Relaxed structures: SmTe

The crystal structure of SmTe was changed from rocksalt to NiAs type or wurtzite. The composition was held, and the atoms and the lattice relaxed within each structure's symmetry.

SmTe (Fm-3m), spin-polarized, unstable to distortion according to a learned potential, relaxed in LDA (VASP):
{"group": "Fm-3m", "cell": {"a": 6.269}, "sites": [["Sm", "4a", 0, 0, 0], ["Te", "4b", 0, 0, 0.5]]}

SmTe (P63/mmc), started as wurtzite, spin-polarized, unstable to distortion according to a learned potential, relaxed in LDA (VASP):
{"group": "P6_3/mmc", "cell": {"a": 5.365, "c": 6.244}, "sites": [["Sm", "2d", "1/3", "2/3", 0.75], ["Te", "2c", "1/3", "2/3", 0.25]]}
